Relaxed structures: WMoS2Te2

Biaxial strain was applied to a sheet of WMoS2Te2 in its plane. Positive strain is tensile. Only the atoms relaxed in the strained cells.

A sheet of WMoS2Te2, relaxed in r2SCAN (VASP):
6
Lattice="5.7982 0 0 0 3.3792 0 0 0 16.7171" pbc="T T F"
Te 3.878 0 6.521
S 0.956 1.69 6.831
Mo 0.093 0 8.357
W 2.796 1.69 8.357
S 0.956 1.69 9.882
Te 3.878 0 10.192

A sheet of WMoS2Te2, relaxed in PBEsol (GPAW):
6
Lattice="5.6894 0 0 0 3.3248 0 0 0 16.7171" pbc="T T F"
Te 3.808 0 6.506
S 0.934 1.662 6.824
Mo 0.081 0 8.357
W 2.756 1.662 8.357
S 0.934 1.662 9.889
Te 3.808 0 10.207

A sheet of WMoS2Te2, relaxed in rev-vdW-DF2 (CP2K):
6
Lattice="5.7907 0 0 0 3.3872 0 0 0 16.7171" pbc="T T F"
Te 3.87 0 6.485
S 0.958 1.694 6.82
Mo 0.097 0 8.357
W 2.788 1.694 8.357
S 0.958 1.694 9.893
Te 3.87 0 10.228

A sheet of WMoS2Te2, +1.2% biaxial strain in its plane, relaxed in r2SCAN (VASP):
6
Lattice="5.868 0 0 0 3.42 0 0 0 16.7171" pbc="T T F"
Te 3.924 0 6.542
S 0.968 1.71 6.838
Mo 0.105 0 8.357
W 2.818 1.71 8.357
S 0.968 1.71 9.875
Te 3.924 0 10.171

A sheet of WMoS2Te2, +1.2% biaxial strain in its plane, relaxed in PBEsol (GPAW):
6
Lattice="5.7583 0 0 0 3.3651 0 0 0 16.7171" pbc="T T F"
Te 3.855 0 6.528
S 0.945 1.683 6.833
Mo 0.092 0 8.357
W 2.779 1.683 8.357
S 0.945 1.683 9.881
Te 3.855 0 10.185

A sheet of WMoS2Te2, +1.2% biaxial strain in its plane, relaxed in rev-vdW-DF2 (CP2K):
6
Lattice="5.8607 0 0 0 3.4279 0 0 0 16.7171" pbc="T T F"
Te 3.917 0 6.507
S 0.97 1.714 6.827
Mo 0.11 0 8.357
W 2.81 1.714 8.357
S 0.97 1.714 9.887
Te 3.917 0 10.206

A sheet of WMoS2Te2, +2.4% biaxial strain in its plane, relaxed in r2SCAN (VASP):
6
Lattice="5.9376 0 0 0 3.4606 0 0 0 16.7171" pbc="T T F"
Te 3.97 0 6.562
S 0.981 1.73 6.846
Mo 0.117 0 8.357
W 2.841 1.73 8.357
S 0.981 1.73 9.867
Te 3.97 0 10.151

A sheet of WMoS2Te2, +2.4% biaxial strain in its plane, relaxed in PBEsol (GPAW):
6
Lattice="5.8266 0 0 0 3.405 0 0 0 16.7171" pbc="T T F"
Te 3.9 0 6.549
S 0.957 1.703 6.841
Mo 0.103 0 8.357
W 2.802 1.703 8.357
S 0.957 1.703 9.872
Te 3.9 0 10.164

A sheet of WMoS2Te2, +2.4% biaxial strain in its plane, relaxed in rev-vdW-DF2 (CP2K):
6
Lattice="5.9302 0 0 0 3.4685 0 0 0 16.7171" pbc="T T F"
Te 3.962 0 6.528
S 0.982 1.734 6.833
Mo 0.122 0 8.357
W 2.831 1.734 8.357
S 0.982 1.734 9.88
Te 3.962 0 10.185

A sheet of WMoS2Te2, +4.8% biaxial strain in its plane, relaxed in r2SCAN (VASP):
6
Lattice="6.0768 0 0 0 3.5417 0 0 0 16.7171" pbc="T T F"
Te 4.06 0 6.6
S 1.006 1.771 6.859
Mo 0.141 0 8.357
W 2.887 1.771 8.357
S 1.006 1.771 9.854
Te 4.06 0 10.113

A sheet of WMoS2Te2, +4.8% biaxial strain in its plane, relaxed in PBEsol (GPAW):
6
Lattice="5.9631 0 0 0 3.4848 0 0 0 16.7171" pbc="T T F"
Te 3.99 0 6.589
S 0.981 1.742 6.857
Mo 0.125 0 8.357
W 2.847 1.742 8.357
S 0.981 1.742 9.857
Te 3.99 0 10.125

A sheet of WMoS2Te2, +4.8% biaxial strain in its plane, relaxed in rev-vdW-DF2 (CP2K):
6
Lattice="6.0692 0 0 0 3.5498 0 0 0 16.7171" pbc="T T F"
Te 4.053 0 6.568
S 1.007 1.775 6.845
Mo 0.149 0 8.357
W 2.874 1.775 8.357
S 1.007 1.775 9.868
Te 4.053 0 10.145
